Relaxed structures: RuPt

In RuPt, every Ru atom was replaced by Rh or Ag. Each began in the structure of RuPt, and the atoms and the lattice relaxed within its symmetry.

RuPt (P4/nmm), relaxed in SOGGA (VASP):
{"group": "P4/nmm", "origin": 2, "cell": {"a": 2.689, "c": 7.744}, "sites": [["Pt", "2c", 0.25, 0.25, 0.366], ["Ru", "2c", 0.25, 0.25, 0.8871]]}

RuPt (P4/nmm), relaxed in WC (GPAW):
{"group": "P4/nmm", "origin": 2, "cell": {"a": 2.706, "c": 7.797}, "sites": [["Pt", "2c", 0.25, 0.25, 0.3656], ["Ru", "2c", 0.25, 0.25, 0.888]]}

RuPt (P4/nmm), relaxed in SCAN (VASP):
{"group": "P4/nmm", "origin": 2, "cell": {"a": 2.688, "c": 7.783}, "sites": [["Pt", "2c", 0.25, 0.25, 0.3658], ["Ru", "2c", 0.25, 0.25, 0.887]]}

RuPt (P4/nmm), relaxed in HSE12 (our DFT code):
{"group": "P4/nmm", "origin": 2, "cell": {"a": 2.688, "c": 7.795}, "sites": [["Pt", "2c", 0.25, 0.25, 0.3649], ["Ru", "2c", 0.25, 0.25, 0.8893]]}

RuPt (P4/nmm), relaxed in vdW-DF-cx (SIESTA):
{"group": "P4/nmm", "origin": 2, "cell": {"a": 2.707, "c": 7.807}, "sites": [["Pt", "2c", 0.25, 0.25, 0.3655], ["Ru", "2c", 0.25, 0.25, 0.8877]]}

RhPt (P4/nmm), relaxed in SOGGA (VASP):
{"group": "P4/nmm", "origin": 2, "cell": {"a": 2.705, "c": 7.706}, "sites": [["Pt", "2c", 0.25, 0.25, 0.3676], ["Rh", "2c", 0.25, 0.25, 0.8835]]}

RhPt (P4/nmm), relaxed in WC (GPAW):
{"group": "P4/nmm", "origin": 2, "cell": {"a": 2.728, "c": 7.775}, "sites": [["Pt", "2c", 0.25, 0.25, 0.3679], ["Rh", "2c", 0.25, 0.25, 0.8835]]}

RhPt (P4/nmm), relaxed in SCAN (VASP):
{"group": "P4/nmm", "origin": 2, "cell": {"a": 2.701, "c": 7.758}, "sites": [["Pt", "2c", 0.25, 0.25, 0.3677], ["Rh", "2c", 0.25, 0.25, 0.8825]]}

RhPt (P4/nmm), relaxed in HSE06 (our DFT code):
{"group": "P4/nmm", "origin": 2, "cell": {"a": 2.715, "c": 7.772}, "sites": [["Pt", "2c", 0.25, 0.25, 0.3661], ["Rh", "2c", 0.25, 0.25, 0.8856]]}

RhPt (P4/nmm), relaxed in HSE12 (our DFT code):
{"group": "P4/nmm", "origin": 2, "cell": {"a": 2.711, "c": 7.765}, "sites": [["Pt", "2c", 0.25, 0.25, 0.3657], ["Rh", "2c", 0.25, 0.25, 0.8859]]}

AgPt (P4/nmm), relaxed in SOGGA (VASP):
{"group": "P4/nmm", "origin": 2, "cell": {"a": 2.762, "c": 8.119}, "sites": [["Ag", "2c", 0.25, 0.25, 0.8711], ["Pt", "2c", 0.25, 0.25, 0.3802]]}

AgPt (P4/nmm), relaxed in WC (GPAW):
{"group": "P4/nmm", "origin": 2, "cell": {"a": 2.783, "c": 8.184}, "sites": [["Ag", "2c", 0.25, 0.25, 0.871], ["Pt", "2c", 0.25, 0.25, 0.3803]]}

AgPt (P4/nmm), relaxed in SCAN (VASP):
{"group": "P4/nmm", "origin": 2, "cell": {"a": 2.758, "c": 8.271}, "sites": [["Ag", "2c", 0.25, 0.25, 0.8696], ["Pt", "2c", 0.25, 0.25, 0.382]]}

AgPt (P4/nmm), relaxed in HSE06 (our DFT code):
{"group": "P4/nmm", "origin": 2, "cell": {"a": 2.795, "c": 8.295}, "sites": [["Ag", "2c", 0.25, 0.25, 0.8684], ["Pt", "2c", 0.25, 0.25, 0.3821]]}

AgPt (P4/nmm), relaxed in HSE12 (our DFT code):
{"group": "P4/nmm", "origin": 2, "cell": {"a": 2.79, "c": 8.316}, "sites": [["Ag", "2c", 0.25, 0.25, 0.8682], ["Pt", "2c", 0.25, 0.25, 0.3819]]}

AgPt (P4/nmm), relaxed in vdW-DF-cx (SIESTA):
{"group": "P4/nmm", "origin": 2, "cell": {"a": 2.78, "c": 8.255}, "sites": [["Ag", "2c", 0.25, 0.25, 0.8703], ["Pt", "2c", 0.25, 0.25, 0.381]]}

AgPt (P4/nmm), held on the lattice of RuPt, relaxed in SOGGA (VASP):
{"group": "P4/nmm", "origin": 2, "cell": {"a": 2.689, "c": 7.746}, "sites": [["Ag", "2c", 0.25, 0.25, 0.8746], ["Pt", "2c", 0.25, 0.25, 0.3769]]}

AgPt (P4/nmm), held on the lattice of RuPt, relaxed in WC (GPAW):
{"group": "P4/nmm", "origin": 2, "cell": {"a": 2.706, "c": 7.798}, "sites": [["Ag", "2c", 0.25, 0.25, 0.8746], ["Pt", "2c", 0.25, 0.25, 0.3769]]}

AgPt (P4/nmm), held on the lattice of RuPt, relaxed in SCAN (VASP):
{"group": "P4/nmm", "origin": 2, "cell": {"a": 2.688, "c": 7.784}, "sites": [["Ag", "2c", 0.25, 0.25, 0.8737], ["Pt", "2c", 0.25, 0.25, 0.3782]]}

AgPt (P4/nmm), held on the lattice of RuPt, relaxed in HSE06 (our DFT code):
{"group": "P4/nmm", "origin": 2, "cell": {"a": 2.694, "c": 7.798}, "sites": [["Ag", "2c", 0.25, 0.25, 0.8741], ["Pt", "2c", 0.25, 0.25, 0.3774]]}

AgPt (P4/nmm), held on the lattice of RuPt, relaxed in HSE12 (our DFT code):
{"group": "P4/nmm", "origin": 2, "cell": {"a": 2.688, "c": 7.792}, "sites": [["Ag", "2c", 0.25, 0.25, 0.8742], ["Pt", "2c", 0.25, 0.25, 0.3771]]}
